Relaxed structures: InGaAlAs3

In InGaAlAs3, every As atom was replaced by P or Sb. Each began in the structure of InGaAlAs3, and the atoms and the lattice relaxed within its symmetry.

InGaAlP3 (P3m1), held on the lattice of InGaAlAs3, relaxed in PBE (VASP):
{"group": "P3m1", "cell": {"a": 4.166, "c": 10.217}, "sites": [["Al", "1a", 0, 0, 0.3401], ["Ga", "1c", "2/3", "1/3", 0.6612], ["In", "1b", "1/3", "2/3", 0.9998], ["P", "1a", 0, 0, 0.5818], ["P", "1b", "1/3", "2/3", 0.2639], ["P", "1c", "2/3", "1/3", 0.9032]]}
